Relaxed structures: ScGe

One point defect at a time was put into ScGe: Sc interstitial; Ge interstitial. The perfect cell has 32 atoms. Its lattice was held, and the atoms relaxed.

ScGe (Pnma), relaxed in r2SCAN:
{"group": "Pnma", "cell": {"a": 7.484, "b": 3.75, "c": 5.426}, "sites": [["Ge", "4c", 0.0443, 0.25, 0.6509], ["Sc", "4c", 0.1807, 0.25, 0.1219]]}

ScGe (Pnma), relaxed in PBEsol:
{"group": "Pnma", "cell": {"a": 7.406, "b": 3.726, "c": 5.38}, "sites": [["Ge", "4c", 0.0436, 0.25, 0.652], ["Sc", "4c", 0.1814, 0.25, 0.1224]]}

A neutral Sc interstitial in ScGe (Pnma), 32-atom cell, relaxed in r2SCAN:
33
Lattice="-7.4842 0 -5.4263 7.4842 0 -5.4263 0 -7.5 -5.4263" pbc="T T T"
Ge 0.297 -6.613 -12.675
Ge -3.433 -6.579 -11.683
Ge 4.033 -6.544 -11.702
Sc -1.411 -4.687 -11.474
Sc 1.353 -6.588 -10.197
Sc -6.123 -6.523 -10.194
Sc 1.353 -2.787 -10.197
Ge -4.034 -4.687 -9.956
Ge 3.387 -4.687 -10.008
Ge -0.154 -4.687 -9.132
Sc -2.404 -6.927 -8.973
Sc -2.404 -2.448 -8.973
Ge -0.293 -0.857 -8.992
Sc 5.068 -6.554 -8.796
Sc 5.068 -2.821 -8.796
Ge 7.191 -4.687 -8.744
Sc -2.379 -4.687 -7.844
Sc 2.357 -0.973 -7.494
Sc -5.128 -0.902 -7.494
Sc -5.257 -4.687 -7.386
Sc 2.382 -4.687 -7.43
Ge 0.255 -6.507 -7.336
Ge 0.255 -2.868 -7.336
Ge -7.187 -2.762 -7.249
Ge -3.451 -2.831 -6.276
Ge 4.051 -2.796 -6.257
Sc -1.39 -1.001 -6.123
Sc 6.094 -0.874 -6.123
Sc -1.218 -4.687 -5.7
Sc 1.361 -2.851 -4.768
Ge -4.155 -0.989 -4.652
Ge 3.329 -0.886 -4.652
Ge -0.293 -1.018 -3.566

A neutral Sc interstitial in ScGe (Pnma), 32-atom cell, relaxed in PBEsol:
33
Lattice="-7.4057 0 -5.38 7.4057 0 -5.38 0 -7.4518 -5.38" pbc="T T T"
Ge 0.286 -6.572 -12.555
Ge -3.399 -6.537 -11.59
Ge 3.984 -6.504 -11.605
Sc -1.398 -4.657 -11.381
Sc -6.057 -6.478 -10.105
Sc 1.343 -6.549 -10.106
Sc 1.343 -2.766 -10.106
Ge -3.993 -4.657 -9.878
Ge 3.35 -4.657 -9.917
Ge -0.142 -4.657 -9.058
Sc -2.368 -6.874 -8.897
Sc -2.368 -2.44 -8.897
Ge -0.279 -0.853 -8.917
Sc 5.021 -6.514 -8.727
Ge 7.117 -4.657 -8.676
Sc 5.021 -2.801 -8.727
Sc -2.359 -4.657 -7.782
Sc 2.354 -4.657 -7.364
Sc 2.328 -0.963 -7.427
Sc -5.078 -0.9 -7.427
Ge 0.248 -6.467 -7.271
Sc -5.209 -4.657 -7.323
Ge 0.248 -2.848 -7.271
Ge -7.12 -2.742 -7.175
Ge -3.422 -2.811 -6.225
Ge 4.007 -2.778 -6.21
Sc -1.38 -0.99 -6.066
Sc 6.026 -0.873 -6.066
Sc -1.209 -4.657 -5.661
Sc 1.349 -2.837 -4.725
Ge -4.11 -0.98 -4.611
Ge 3.296 -0.883 -4.611
Ge -0.279 -1.01 -3.537

A neutral Ge interstitial in ScGe (Pnma), 32-atom cell, relaxed in r2SCAN:
33
Lattice="-7.4842 0 -5.4263 7.4842 0 -5.4263 0 -7.5 -5.4263" pbc="T T T"
Ge 0.311 -6.535 -12.687
Ge -3.407 -6.614 -11.671
Ge 4.065 -6.598 -11.633
Sc -1.414 -4.687 -11.465
Sc 1.318 -6.564 -10.177
Sc -6.136 -6.55 -10.178
Sc 1.318 -2.811 -10.177
Ge -4.161 -4.687 -10.108
Ge 3.387 -4.687 -10.052
Ge -0.269 -4.687 -8.972
Ge 7.151 -4.687 -8.907
Ge -0.246 -0.841 -8.935
Sc -2.396 -7.063 -8.773
Sc 5.088 -6.536 -8.803
Sc 5.088 -2.839 -8.803
Sc -2.396 -2.312 -8.773
Ge -2.611 -4.687 -8.293
Sc 2.395 -4.687 -7.477
Sc -5.17 -4.687 -7.444
Sc -5.119 -0.952 -7.44
Sc 2.365 -0.923 -7.44
Ge 0.359 -6.589 -7.309
Ge -7.173 -2.84 -7.261
Ge 0.359 -2.786 -7.309
Ge -3.419 -2.777 -6.207
Ge 4.077 -2.76 -6.245
Sc -1.331 -0.959 -6.068
Sc 6.153 -0.916 -6.068
Sc -1.282 -4.687 -6.007
Sc 1.348 -2.825 -4.752
Ge -4.185 -1.002 -4.614
Ge 3.299 -0.873 -4.614
Ge -0.246 -1.034 -3.509

A neutral Ge interstitial in ScGe (Pnma), 32-atom cell, relaxed in PBEsol:
33
Lattice="-7.4057 0 -5.38 7.4057 0 -5.38 0 -7.4518 -5.38" pbc="T T T"
Ge 0.291 -6.52 -12.569
Ge -3.374 -6.563 -11.574
Ge 4.032 -6.545 -11.563
Sc -1.394 -4.657 -11.395
Sc -6.062 -6.497 -10.092
Sc 1.31 -6.511 -10.085
Sc 1.31 -2.804 -10.085
Ge -4.085 -4.657 -9.979
Ge 3.361 -4.657 -9.961
Ge -0.302 -4.657 -8.907
Ge -0.241 -0.837 -8.88
Sc -2.341 -6.954 -8.773
Ge 7.086 -4.657 -8.804
Sc -2.341 -2.361 -8.773
Sc 5.037 -6.499 -8.742
Sc 5.037 -2.815 -8.742
Ge -2.654 -4.657 -8.02
Sc -5.185 -4.657 -7.364
Sc 2.353 -4.657 -7.418
Sc -5.058 -0.951 -7.38
Sc 2.348 -0.912 -7.38
Ge 0.355 -6.55 -7.256
Ge 0.355 -2.764 -7.256
Ge -7.114 -2.795 -7.189
Ge -3.373 -2.77 -6.183
Ge 4.032 -2.751 -6.194
Sc -1.333 -0.964 -6.033
Sc 6.072 -0.899 -6.033
Sc -1.2 -4.657 -5.909
Sc 1.344 -2.818 -4.712
Ge -4.139 -0.99 -4.569
Ge 3.266 -0.873 -4.569
Ge -0.241 -1.026 -3.5
